Relaxed structures: FePS

In FePS, every S atom was replaced by O or Te. Each began in the structure of FePS, and the atoms and the lattice relaxed within its symmetry.

FePS (P21/c), relaxed in r2SCAN (our DFT code):
{"group": "P2_1/c", "cell": {"a": 5.499, "b": 5.489, "c": 5.543, "beta": 111.1}, "sites": [["Fe", "4e", 0.2235, 0.5008, 0.7075], ["P", "4e", 0.3524, 0.1263, 0.6266], ["S", "4e", 0.1596, 0.6255, 0.3162]]}

FePS (P21/c), relaxed in PBEsol (our DFT code):
{"group": "P2_1/c", "cell": {"a": 5.453, "b": 5.435, "c": 5.504, "beta": 111.52}, "sites": [["Fe", "4e", 0.2227, 0.501, 0.7058], ["P", "4e", 0.3534, 0.1291, 0.6247], ["S", "4e", 0.1591, 0.6281, 0.3155]]}

FePS (P21/c), relaxed in HSE06 (our DFT code):
{"group": "P2_1/c", "cell": {"a": 5.449, "b": 5.482, "c": 5.499, "beta": 111.35}, "sites": [["Fe", "4e", 0.2212, 0.502, 0.7049], ["P", "4e", 0.351, 0.1251, 0.6256], ["S", "4e", 0.1604, 0.6225, 0.3137]]}

FePS (P21/c), relaxed in LDA (CP2K):
{"group": "P2_1/c", "cell": {"a": 5.43, "b": 5.409, "c": 5.479, "beta": 111.5}, "sites": [["Fe", "4e", 0.2227, 0.5011, 0.7063], ["P", "4e", 0.3533, 0.1289, 0.6252], ["S", "4e", 0.1589, 0.6281, 0.3162]]}

FePO (P21/c), spin-polarized, relaxed in r2SCAN (our DFT code):
{"group": "P2_1/c", "cell": {"a": 5.179, "b": 5.076, "c": 5.123, "beta": 102.73}, "sites": [["Fe", "4e", 0.2387, 0.0014, 0.2417], ["O", "4e", 0.1556, 0.6033, 0.3246], ["P", "4e", 0.3353, 0.091, 0.6697]]}

FePO (P21/c), spin-polarized, relaxed in PBEsol (our DFT code):
{"group": "P2_1/c", "cell": {"a": 5.144, "b": 5.03, "c": 4.968, "beta": 103.3}, "sites": [["Fe", "4e", 0.2279, 0.0134, 0.2202], ["O", "4e", 0.1572, 0.6214, 0.3153], ["P", "4e", 0.3477, 0.0823, 0.6687]]}

FePO (P21/c), spin-polarized, relaxed in HSE06 (our DFT code):
{"group": "P2_1/c", "cell": {"a": 5.173, "b": 5.06, "c": 5.114, "beta": 101.57}, "sites": [["Fe", "4e", 0.2343, 0.5045, 0.7345], ["O", "4e", 0.1559, 0.5996, 0.3232], ["P", "4e", 0.3372, 0.0903, 0.6637]]}

FePTe (P21/c), relaxed in r2SCAN (our DFT code):
{"group": "P2_1/c", "cell": {"a": 6.048, "b": 5.938, "c": 6.032, "beta": 113.32}, "sites": [["Fe", "4e", 0.2956, 0.0172, 0.2959], ["P", "4e", 0.3611, 0.1459, 0.6625], ["Te", "4e", 0.1564, 0.6246, 0.3603]]}

FePTe (P21/c), relaxed in PBEsol (our DFT code):
{"group": "P2_1/c", "cell": {"a": 5.986, "b": 5.876, "c": 5.991, "beta": 113.75}, "sites": [["Fe", "4e", 0.2947, 0.0168, 0.2963], ["P", "4e", 0.3606, 0.1496, 0.662], ["Te", "4e", 0.1559, 0.6261, 0.3614]]}

FePTe (P21/c), relaxed in LDA (CP2K):
{"group": "P2_1/c", "cell": {"a": 5.996, "b": 5.87, "c": 5.986, "beta": 113.73}, "sites": [["Fe", "4e", 0.2961, 0.0178, 0.2962], ["P", "4e", 0.3626, 0.1501, 0.6608], ["Te", "4e", 0.1557, 0.6261, 0.36]]}
